Relaxed structures: Pb2Sn2SSe3

A uniaxial stress strained Pb2Sn2SSe3 along [010]. Positive strain is tensile. Indices refer to the conventional cell of the ordered crystal (Pmm2). The atoms and the rest of the lattice relaxed, so that the only stress is the imposed one.

Pb2Sn2SSe3 (Pmm2), relaxed in PBEsol (our DFT code):
{"group": "Pmm2", "cell": {"a": 4.207, "b": 5.998, "c": 8.439}, "sites": [["Pb", "1a", 0, 0, 0.4931], ["Pb", "1d", 0.5, 0.5, 0.7505], ["S", "1c", 0.5, 0, 0.242], ["Se", "1b", 0, 0.5, 0.0065], ["Se", "1b", 0, 0.5, 0.4923], ["Se", "1c", 0.5, 0, 0.7558], ["Sn", "1a", 0, 0, 0.011], ["Sn", "1d", 0.5, 0.5, 0.2487]]}

Pb2Sn2SSe3 (Pmm2), relaxed in BEEF-vdW (VASP):
{"group": "Pmm2", "cell": {"a": 4.322, "b": 6.188, "c": 8.825}, "sites": [["Pb", "1a", 0, 0, 0.5074], ["Pb", "1d", 0.5, 0.5, 0.7599], ["S", "1c", 0.5, 0, 0.2302], ["Se", "1b", 0, 0.5, 0.4828], ["Se", "1b", 0, 0.5, 0.9981], ["Se", "1c", 0.5, 0, 0.7412], ["Sn", "1a", 0, 0, 0.0253], ["Sn", "1d", 0.5, 0.5, 0.2552]]}

Pb2Sn2SSe3 (Pmm2), relaxed in r2SCAN+SOC (our DFT code):
{"group": "Pmm2", "cell": {"a": 4.235, "b": 6.072, "c": 8.673}, "sites": [["Pb", "1a", 0, 0, 0.509], ["Pb", "1d", 0.5, 0.5, 0.7606], ["S", "1c", 0.5, 0, 0.2281], ["Se", "1b", 0, 0.5, 0.4808], ["Se", "1b", 0, 0.5, 0.9994], ["Se", "1c", 0.5, 0, 0.7429], ["Sn", "1a", 0, 0, 0.0241], ["Sn", "1d", 0.5, 0.5, 0.2552]]}

Pb2Sn2SSe3 (Pmm2), relaxed in WC (SIESTA):
{"group": "Pmm2", "cell": {"a": 4.24, "b": 6.045, "c": 8.511}, "sites": [["Pb", "1a", 0, 0, 0.492], ["Pb", "1d", 0.5, 0.5, 0.7506], ["S", "1c", 0.5, 0, 0.2429], ["Se", "1b", 0, 0.5, 0.0061], ["Se", "1b", 0, 0.5, 0.4931], ["Se", "1c", 0.5, 0, 0.7558], ["Sn", "1a", 0, 0, 0.0106], ["Sn", "1d", 0.5, 0.5, 0.249]]}

Pb2Sn2SSe3 (Pmm2), -1.5% uniaxial strain along [010], relaxed in r2SCAN (our DFT code):
{"group": "Pmm2", "cell": {"a": 4.259, "b": 5.992, "c": 8.665}, "sites": [["Pb", "1a", 0, 0, 0.5063], ["Pb", "1d", 0.5, 0.5, 0.7585], ["S", "1c", 0.5, 0, 0.2302], ["Se", "1b", 0, 0.5, 0.0011], ["Se", "1b", 0, 0.5, 0.4845], ["Se", "1c", 0.5, 0, 0.7429], ["Sn", "1a", 0, 0, 0.0229], ["Sn", "1d", 0.5, 0.5, 0.2536]]}

Pb2Sn2SSe3 (Pmm2), -1.5% uniaxial strain along [010], relaxed in PBEsol (our DFT code):
{"group": "Pmm2", "cell": {"a": 4.211, "b": 5.908, "c": 8.447}, "sites": [["Pb", "1a", 0, 0, 0.4928], ["Pb", "1d", 0.5, 0.5, 0.7501], ["S", "1c", 0.5, 0, 0.2424], ["Se", "1b", 0, 0.5, 0.0066], ["Se", "1b", 0, 0.5, 0.4923], ["Se", "1c", 0.5, 0, 0.7567], ["Sn", "1a", 0, 0, 0.0106], ["Sn", "1d", 0.5, 0.5, 0.2485]]}

Pb2Sn2SSe3 (Pmm2), -1.5% uniaxial strain along [010], relaxed in BEEF-vdW (VASP):
{"group": "Pmm2", "cell": {"a": 4.329, "b": 6.091, "c": 8.844}, "sites": [["Pb", "1a", 0, 0, 0.5078], ["Pb", "1d", 0.5, 0.5, 0.7604], ["S", "1c", 0.5, 0, 0.2303], ["Se", "1b", 0, 0.5, 0.4818], ["Se", "1b", 0, 0.5, 0.9976], ["Se", "1c", 0.5, 0, 0.7412], ["Sn", "1a", 0, 0, 0.0255], ["Sn", "1d", 0.5, 0.5, 0.2553]]}

Pb2Sn2SSe3 (Pmm2), -1.5% uniaxial strain along [010], relaxed in r2SCAN+SOC (our DFT code):
{"group": "Pmm2", "cell": {"a": 4.241, "b": 5.982, "c": 8.677}, "sites": [["Pb", "1a", 0, 0, 0.5089], ["Pb", "1d", 0.5, 0.5, 0.76], ["S", "1c", 0.5, 0, 0.2286], ["Se", "1b", 0, 0.5, 0.4808], ["Se", "1b", 0, 0.5, 0.9998], ["Se", "1c", 0.5, 0, 0.7439], ["Sn", "1a", 0, 0, 0.0235], ["Sn", "1d", 0.5, 0.5, 0.2546]]}

Pb2Sn2SSe3 (Pmm2), -1.5% uniaxial strain along [010], relaxed in WC (SIESTA):
{"group": "Pmm2", "cell": {"a": 4.245, "b": 5.953, "c": 8.519}, "sites": [["Pb", "1a", 0, 0, 0.4924], ["Pb", "1d", 0.5, 0.5, 0.7502], ["S", "1c", 0.5, 0, 0.2427], ["Se", "1b", 0, 0.5, 0.006], ["Se", "1b", 0, 0.5, 0.4929], ["Se", "1c", 0.5, 0, 0.756], ["Sn", "1a", 0, 0, 0.0109], ["Sn", "1d", 0.5, 0.5, 0.2488]]}

Pb2Sn2SSe3 (Pmm2), -0.75% uniaxial strain along [010], relaxed in r2SCAN (our DFT code):
{"group": "Pmm2", "cell": {"a": 4.257, "b": 6.038, "c": 8.654}, "sites": [["Pb", "1a", 0, 0, 0.5061], ["Pb", "1d", 0.5, 0.5, 0.7577], ["S", "1c", 0.5, 0, 0.2301], ["Se", "1b", 0, 0.5, 0.0016], ["Se", "1b", 0, 0.5, 0.4854], ["Se", "1c", 0.5, 0, 0.7428], ["Sn", "1a", 0, 0, 0.0229], ["Sn", "1d", 0.5, 0.5, 0.2532]]}

Pb2Sn2SSe3 (Pmm2), -0.75% uniaxial strain along [010], relaxed in PBEsol (our DFT code):
{"group": "Pmm2", "cell": {"a": 4.209, "b": 5.953, "c": 8.443}, "sites": [["Pb", "1a", 0, 0, 0.4929], ["Pb", "1d", 0.5, 0.5, 0.7504], ["S", "1c", 0.5, 0, 0.2422], ["Se", "1b", 0, 0.5, 0.0066], ["Se", "1b", 0, 0.5, 0.4923], ["Se", "1c", 0.5, 0, 0.7562], ["Sn", "1a", 0, 0, 0.0107], ["Sn", "1d", 0.5, 0.5, 0.2486]]}

Pb2Sn2SSe3 (Pmm2), -0.75% uniaxial strain along [010], relaxed in BEEF-vdW (VASP):
{"group": "Pmm2", "cell": {"a": 4.326, "b": 6.137, "c": 8.835}, "sites": [["Pb", "1a", 0, 0, 0.5074], ["Pb", "1d", 0.5, 0.5, 0.76], ["S", "1c", 0.5, 0, 0.2304], ["Se", "1b", 0, 0.5, 0.4824], ["Se", "1b", 0, 0.5, 0.9978], ["Se", "1c", 0.5, 0, 0.7411], ["Sn", "1a", 0, 0, 0.0255], ["Sn", "1d", 0.5, 0.5, 0.2554]]}

Pb2Sn2SSe3 (Pmm2), -0.75% uniaxial strain along [010], relaxed in r2SCAN+SOC (our DFT code):
{"group": "Pmm2", "cell": {"a": 4.238, "b": 6.027, "c": 8.669}, "sites": [["Pb", "1a", 0, 0, 0.5089], ["Pb", "1d", 0.5, 0.5, 0.7599], ["S", "1c", 0.5, 0, 0.2284], ["Se", "1b", 0, 0.5, 0.4812], ["Se", "1b", 0, 0.5, 0.9999], ["Se", "1c", 0.5, 0, 0.7435], ["Sn", "1a", 0, 0, 0.0237], ["Sn", "1d", 0.5, 0.5, 0.2547]]}

Pb2Sn2SSe3 (Pmm2), -0.75% uniaxial strain along [010], relaxed in WC (SIESTA):
{"group": "Pmm2", "cell": {"a": 4.243, "b": 5.999, "c": 8.515}, "sites": [["Pb", "1a", 0, 0, 0.4917], ["Pb", "1d", 0.5, 0.5, 0.75], ["S", "1c", 0.5, 0, 0.2434], ["Se", "1b", 0, 0.5, 0.0063], ["Se", "1b", 0, 0.5, 0.4932], ["Se", "1c", 0.5, 0, 0.7565], ["Sn", "1a", 0, 0, 0.0104], ["Sn", "1d", 0.5, 0.5, 0.2485]]}

Pb2Sn2SSe3 (Pmm2), +0.75% uniaxial strain along [010], relaxed in r2SCAN (our DFT code):
{"group": "Pmm2", "cell": {"a": 4.25, "b": 6.129, "c": 8.658}, "sites": [["Pb", "1a", 0, 0, 0.5064], ["Pb", "1d", 0.5, 0.5, 0.7587], ["S", "1c", 0.5, 0, 0.2299], ["Se", "1b", 0, 0.5, 0.0005], ["Se", "1b", 0, 0.5, 0.4845], ["Se", "1c", 0.5, 0, 0.7423], ["Sn", "1a", 0, 0, 0.0235], ["Sn", "1d", 0.5, 0.5, 0.2541]]}

Pb2Sn2SSe3 (Pmm2), +0.75% uniaxial strain along [010], relaxed in PBEsol (our DFT code):
{"group": "Pmm2", "cell": {"a": 4.205, "b": 6.043, "c": 8.434}, "sites": [["Pb", "1a", 0, 0, 0.4933], ["Pb", "1d", 0.5, 0.5, 0.7507], ["S", "1c", 0.5, 0, 0.2418], ["Se", "1b", 0, 0.5, 0.0064], ["Se", "1b", 0, 0.5, 0.4923], ["Se", "1c", 0.5, 0, 0.7554], ["Sn", "1a", 0, 0, 0.0112], ["Sn", "1d", 0.5, 0.5, 0.2488]]}

Pb2Sn2SSe3 (Pmm2), +0.75% uniaxial strain along [010], relaxed in BEEF-vdW (VASP):
{"group": "Pmm2", "cell": {"a": 4.319, "b": 6.23, "c": 8.827}, "sites": [["Pb", "1a", 0, 0, 0.5075], ["Pb", "1d", 0.5, 0.5, 0.7599], ["S", "1c", 0.5, 0, 0.2299], ["Se", "1b", 0, 0.5, 0.4829], ["Se", "1b", 0, 0.5, 0.998], ["Se", "1c", 0.5, 0, 0.7408], ["Sn", "1a", 0, 0, 0.0256], ["Sn", "1d", 0.5, 0.5, 0.2555]]}

Pb2Sn2SSe3 (Pmm2), +0.75% uniaxial strain along [010], relaxed in r2SCAN+SOC (our DFT code):
{"group": "Pmm2", "cell": {"a": 4.231, "b": 6.118, "c": 8.689}, "sites": [["Pb", "1a", 0, 0, 0.5096], ["Pb", "1d", 0.5, 0.5, 0.7615], ["S", "1c", 0.5, 0, 0.2275], ["Se", "1b", 0, 0.5, 0.4803], ["Se", "1b", 0, 0.5, 0.9986], ["Se", "1c", 0.5, 0, 0.7421], ["Sn", "1a", 0, 0, 0.0246], ["Sn", "1d", 0.5, 0.5, 0.2558]]}

Pb2Sn2SSe3 (Pmm2), +0.75% uniaxial strain along [010], relaxed in WC (SIESTA):
{"group": "Pmm2", "cell": {"a": 4.239, "b": 6.089, "c": 8.507}, "sites": [["Pb", "1a", 0, 0, 0.4904], ["Pb", "1d", 0.5, 0.5, 0.7499], ["S", "1c", 0.5, 0, 0.2441], ["Se", "1b", 0, 0.5, 0.0071], ["Se", "1b", 0, 0.5, 0.4942], ["Se", "1c", 0.5, 0, 0.7568], ["Sn", "1a", 0, 0, 0.0091], ["Sn", "1d", 0.5, 0.5, 0.2484]]}

Pb2Sn2SSe3 (Pmm2), +1.5% uniaxial strain along [010], relaxed in r2SCAN (our DFT code):
{"group": "Pmm2", "cell": {"a": 4.248, "b": 6.175, "c": 8.647}, "sites": [["Pb", "1a", 0, 0, 0.5064], ["Pb", "1d", 0.5, 0.5, 0.7577], ["S", "1c", 0.5, 0, 0.2298], ["Se", "1b", 0, 0.5, 0.0013], ["Se", "1b", 0, 0.5, 0.4856], ["Se", "1c", 0.5, 0, 0.7422], ["Sn", "1a", 0, 0, 0.0235], ["Sn", "1d", 0.5, 0.5, 0.2535]]}

Pb2Sn2SSe3 (Pmm2), +1.5% uniaxial strain along [010], relaxed in PBEsol (our DFT code):
{"group": "Pmm2", "cell": {"a": 4.203, "b": 6.088, "c": 8.43}, "sites": [["Pb", "1a", 0, 0, 0.4936], ["Pb", "1d", 0.5, 0.5, 0.7508], ["S", "1c", 0.5, 0, 0.2416], ["Se", "1b", 0, 0.5, 0.0063], ["Se", "1b", 0, 0.5, 0.4922], ["Se", "1c", 0.5, 0, 0.7551], ["Sn", "1a", 0, 0, 0.0116], ["Sn", "1d", 0.5, 0.5, 0.2489]]}

Pb2Sn2SSe3 (Pmm2), +1.5% uniaxial strain along [010], relaxed in BEEF-vdW (VASP):
{"group": "Pmm2", "cell": {"a": 4.315, "b": 6.276, "c": 8.824}, "sites": [["Pb", "1a", 0, 0, 0.5075], ["Pb", "1d", 0.5, 0.5, 0.7601], ["S", "1c", 0.5, 0, 0.2298], ["Se", "1b", 0, 0.5, 0.4828], ["Se", "1b", 0, 0.5, 0.9978], ["Se", "1c", 0.5, 0, 0.7406], ["Sn", "1a", 0, 0, 0.0258], ["Sn", "1d", 0.5, 0.5, 0.2558]]}

Pb2Sn2SSe3 (Pmm2), +1.5% uniaxial strain along [010], relaxed in r2SCAN+SOC (our DFT code):
{"group": "Pmm2", "cell": {"a": 4.227, "b": 6.164, "c": 8.69}, "sites": [["Pb", "1a", 0, 0, 0.5099], ["Pb", "1d", 0.5, 0.5, 0.762], ["S", "1c", 0.5, 0, 0.2271], ["Se", "1b", 0, 0.5, 0.4799], ["Se", "1b", 0, 0.5, 0.9981], ["Se", "1c", 0.5, 0, 0.7417], ["Sn", "1a", 0, 0, 0.025], ["Sn", "1d", 0.5, 0.5, 0.2562]]}

Pb2Sn2SSe3 (Pmm2), +1.5% uniaxial strain along [010], relaxed in WC (SIESTA):
{"group": "Pmm2", "cell": {"a": 4.238, "b": 6.135, "c": 8.504}, "sites": [["Pb", "1a", 0, 0, 0.4938], ["Pb", "1d", 0.5, 0.5, 0.7513], ["S", "1c", 0.5, 0, 0.2417], ["Se", "1b", 0, 0.5, 0.0052], ["Se", "1b", 0, 0.5, 0.4921], ["Se", "1c", 0.5, 0, 0.7541], ["Sn", "1a", 0, 0, 0.0123], ["Sn", "1d", 0.5, 0.5, 0.2495]]}

Pb2Sn2SSe3 (Pmm2), +1.5% uniaxial strain along [010], other dimensions held, relaxed in r2SCAN (our DFT code):
{"group": "Pmm2", "cell": {"a": 4.253, "b": 6.175, "c": 8.657}, "sites": [["Pb", "1a", 0, 0, 0.5067], ["Pb", "1d", 0.5, 0.5, 0.7589], ["S", "1c", 0.5, 0, 0.2296], ["Se", "1b", 0, 0.5, 0.0004], ["Se", "1b", 0, 0.5, 0.4844], ["Se", "1c", 0.5, 0, 0.7418], ["Sn", "1a", 0, 0, 0.0239], ["Sn", "1d", 0.5, 0.5, 0.2543]]}

Pb2Sn2SSe3 (Pmm2), +1.5% uniaxial strain along [010], other dimensions held, relaxed in PBEsol (our DFT code):
{"group": "Pmm2", "cell": {"a": 4.207, "b": 6.088, "c": 8.439}, "sites": [["Pb", "1a", 0, 0, 0.494], ["Pb", "1d", 0.5, 0.5, 0.7509], ["S", "1c", 0.5, 0, 0.2412], ["Se", "1b", 0, 0.5, 0.0062], ["Se", "1b", 0, 0.5, 0.492], ["Se", "1c", 0.5, 0, 0.7546], ["Sn", "1a", 0, 0, 0.012], ["Sn", "1d", 0.5, 0.5, 0.2489]]}

Pb2Sn2SSe3 (Pmm2), +1.5% uniaxial strain along [010], other dimensions held, relaxed in BEEF-vdW (VASP):
{"group": "Pmm2", "cell": {"a": 4.327, "b": 6.276, "c": 8.833}, "sites": [["Pb", "1a", 0, 0, 0.5077], ["Pb", "1d", 0.5, 0.5, 0.7605], ["S", "1c", 0.5, 0, 0.2296], ["Se", "1b", 0, 0.5, 0.4823], ["Se", "1b", 0, 0.5, 0.9974], ["Se", "1c", 0.5, 0, 0.7401], ["Sn", "1a", 0, 0, 0.0262], ["Sn", "1d", 0.5, 0.5, 0.2561]]}

Pb2Sn2SSe3 (Pmm2), +1.5% uniaxial strain along [010], other dimensions held, relaxed in r2SCAN+SOC (our DFT code):
{"group": "Pmm2", "cell": {"a": 4.236, "b": 6.164, "c": 8.673}, "sites": [["Pb", "1a", 0, 0, 0.5096], ["Pb", "1d", 0.5, 0.5, 0.7617], ["S", "1c", 0.5, 0, 0.2273], ["Se", "1b", 0, 0.5, 0.4803], ["Se", "1b", 0, 0.5, 0.9984], ["Se", "1c", 0.5, 0, 0.7418], ["Sn", "1a", 0, 0, 0.0249], ["Sn", "1d", 0.5, 0.5, 0.256]]}

Pb2Sn2SSe3 (Pmm2), +1.5% uniaxial strain along [010], other dimensions held, relaxed in WC (SIESTA):
{"group": "Pmm2", "cell": {"a": 4.241, "b": 6.135, "c": 8.51}, "sites": [["Pb", "1a", 0, 0, 0.4945], ["Pb", "1d", 0.5, 0.5, 0.7515], ["S", "1c", 0.5, 0, 0.2412], ["Se", "1b", 0, 0.5, 0.0048], ["Se", "1b", 0, 0.5, 0.4918], ["Se", "1c", 0.5, 0, 0.7535], ["Sn", "1a", 0, 0, 0.013], ["Sn", "1d", 0.5, 0.5, 0.2496]]}
